Relaxed structures: Pt2Ag5Au5

A uniaxial stress strained Pt2Ag5Au5 along [010]. Positive strain is tensile. Indices refer to the conventional cell of the ordered crystal (Pmmm). On the tetragonal axes of the simpler crystal in which Au and Ag aren't told apart, [010] is of the type <110>. The atoms and the rest of the lattice relaxed, so that the only stress is the imposed one.

Pt2Ag5Au5 (Pmmm), relaxed in r2SCAN (VASP):
{"group": "Pmmm", "cell": {"a": 4.046, "b": 4.119, "c": 12.228}, "sites": [["Ag", "1g", 0, 0.5, 0.5], ["Ag", "2r", 0, 0.5, 0.162], ["Ag", "2t", 0.5, 0.5, 0.3298], ["Au", "1d", 0.5, 0, 0.5], ["Au", "2q", 0, 0, 0.3307], ["Au", "2s", 0.5, 0, 0.1609], ["Pt", "1a", 0, 0, 0], ["Pt", "1f", 0.5, 0.5, 0]]}

Pt2Ag5Au5 (Pmmm), relaxed in PBEsol (ABINIT):
{"group": "Pmmm", "cell": {"a": 4.019, "b": 4.063, "c": 12.11}, "sites": [["Ag", "1g", 0, 0.5, 0.5], ["Ag", "2r", 0, 0.5, 0.1626], ["Ag", "2t", 0.5, 0.5, 0.3304], ["Au", "1d", 0.5, 0, 0.5], ["Au", "2q", 0, 0, 0.3311], ["Au", "2s", 0.5, 0, 0.1619], ["Pt", "1a", 0, 0, 0], ["Pt", "1f", 0.5, 0.5, 0]]}

Pt2Ag5Au5 (Pmmm), -2% uniaxial strain along [010], relaxed in r2SCAN (VASP):
{"group": "Pmmm", "cell": {"a": 4.036, "b": 4.082, "c": 12.329}, "sites": [["Ag", "1d", 0.5, 0, 0.5], ["Ag", "2s", 0.5, 0, 0.1621], ["Ag", "2t", 0.5, 0.5, 0.3299], ["Au", "1g", 0, 0.5, 0.5], ["Au", "2q", 0, 0, 0.3308], ["Au", "2r", 0, 0.5, 0.1609], ["Pt", "1a", 0, 0, 0], ["Pt", "1f", 0.5, 0.5, 0]]}

Pt2Ag5Au5 (Pmmm), -2% uniaxial strain along [010], relaxed in PBEsol (ABINIT):
{"group": "Pmmm", "cell": {"a": 3.981, "b": 4.055, "c": 12.212}, "sites": [["Ag", "1d", 0.5, 0, 0.5], ["Ag", "2s", 0.5, 0, 0.1626], ["Ag", "2t", 0.5, 0.5, 0.3304], ["Au", "1g", 0, 0.5, 0.5], ["Au", "2q", 0, 0, 0.3312], ["Au", "2r", 0, 0.5, 0.1619], ["Pt", "1a", 0, 0, 0], ["Pt", "1f", 0.5, 0.5, 0]]}

Pt2Ag5Au5 (Pmmm), -1% uniaxial strain along [010], relaxed in r2SCAN (VASP):
{"group": "Pmmm", "cell": {"a": 4.063, "b": 4.077, "c": 12.278}, "sites": [["Ag", "1g", 0, 0.5, 0.5], ["Ag", "2r", 0, 0.5, 0.1621], ["Ag", "2t", 0.5, 0.5, 0.3299], ["Au", "1d", 0.5, 0, 0.5], ["Au", "2q", 0, 0, 0.3308], ["Au", "2s", 0.5, 0, 0.1609], ["Pt", "1a", 0, 0, 0], ["Pt", "1f", 0.5, 0.5, 0]]}

Pt2Ag5Au5 (Pmmm), -1% uniaxial strain along [010], relaxed in PBEsol (ABINIT):
{"group": "Pmmm", "cell": {"a": 4.022, "b": 4.036, "c": 12.16}, "sites": [["Ag", "1d", 0.5, 0, 0.5], ["Ag", "2s", 0.5, 0, 0.1626], ["Ag", "2t", 0.5, 0.5, 0.3305], ["Au", "1g", 0, 0.5, 0.5], ["Au", "2q", 0, 0, 0.3312], ["Au", "2r", 0, 0.5, 0.1619], ["Pt", "1a", 0, 0, 0], ["Pt", "1f", 0.5, 0.5, 0]]}

Pt2Ag5Au5 (Pmmm), +1% uniaxial strain along [010], relaxed in r2SCAN (VASP):
{"group": "Pmmm", "cell": {"a": 4.028, "b": 4.16, "c": 12.187}, "sites": [["Ag", "1g", 0, 0.5, 0.5], ["Ag", "2r", 0, 0.5, 0.162], ["Ag", "2t", 0.5, 0.5, 0.3299], ["Au", "1d", 0.5, 0, 0.5], ["Au", "2q", 0, 0, 0.3307], ["Au", "2s", 0.5, 0, 0.1609], ["Pt", "1a", 0, 0, 0], ["Pt", "1f", 0.5, 0.5, 0]]}

Pt2Ag5Au5 (Pmmm), +1% uniaxial strain along [010], relaxed in PBEsol (ABINIT):
{"group": "Pmmm", "cell": {"a": 4.004, "b": 4.103, "c": 12.061}, "sites": [["Ag", "1g", 0, 0.5, 0.5], ["Ag", "2r", 0, 0.5, 0.1626], ["Ag", "2t", 0.5, 0.5, 0.3304], ["Au", "1d", 0.5, 0, 0.5], ["Au", "2q", 0, 0, 0.3311], ["Au", "2s", 0.5, 0, 0.1619], ["Pt", "1a", 0, 0, 0], ["Pt", "1f", 0.5, 0.5, 0]]}

Pt2Ag5Au5 (Pmmm), +2% uniaxial strain along [010], relaxed in r2SCAN (VASP):
{"group": "Pmmm", "cell": {"a": 4.008, "b": 4.201, "c": 12.155}, "sites": [["Ag", "1g", 0, 0.5, 0.5], ["Ag", "2r", 0, 0.5, 0.162], ["Ag", "2t", 0.5, 0.5, 0.3298], ["Au", "1d", 0.5, 0, 0.5], ["Au", "2q", 0, 0, 0.3307], ["Au", "2s", 0.5, 0, 0.1609], ["Pt", "1a", 0, 0, 0], ["Pt", "1f", 0.5, 0.5, 0]]}

Pt2Ag5Au5 (Pmmm), +2% uniaxial strain along [010], relaxed in PBEsol (ABINIT):
{"group": "Pmmm", "cell": {"a": 3.986, "b": 4.144, "c": 12.022}, "sites": [["Ag", "1g", 0, 0.5, 0.5], ["Ag", "2r", 0, 0.5, 0.1626], ["Ag", "2t", 0.5, 0.5, 0.3304], ["Au", "1d", 0.5, 0, 0.5], ["Au", "2q", 0, 0, 0.3311], ["Au", "2s", 0.5, 0, 0.1619], ["Pt", "1a", 0, 0, 0], ["Pt", "1f", 0.5, 0.5, 0]]}

Pt2Ag5Au5 (Pmmm), +2% uniaxial strain along [010], other dimensions held, relaxed in r2SCAN (VASP):
{"group": "Pmmm", "cell": {"a": 4.046, "b": 4.201, "c": 12.228}, "sites": [["Ag", "1g", 0, 0.5, 0.5], ["Ag", "2r", 0, 0.5, 0.1615], ["Ag", "2t", 0.5, 0.5, 0.3295], ["Au", "1d", 0.5, 0, 0.5], ["Au", "2q", 0, 0, 0.3304], ["Au", "2s", 0.5, 0, 0.1603], ["Pt", "1a", 0, 0, 0], ["Pt", "1f", 0.5, 0.5, 0]]}

Pt2Ag5Au5 (Pmmm), +2% uniaxial strain along [010], other dimensions held, relaxed in PBEsol (ABINIT):
{"group": "Pmmm", "cell": {"a": 4.019, "b": 4.144, "c": 12.11}, "sites": [["Ag", "1g", 0, 0.5, 0.5], ["Ag", "2r", 0, 0.5, 0.1621], ["Ag", "2t", 0.5, 0.5, 0.3301], ["Au", "1d", 0.5, 0, 0.5], ["Au", "2q", 0, 0, 0.3309], ["Au", "2s", 0.5, 0, 0.1613], ["Pt", "1a", 0, 0, 0], ["Pt", "1f", 0.5, 0.5, 0]]}
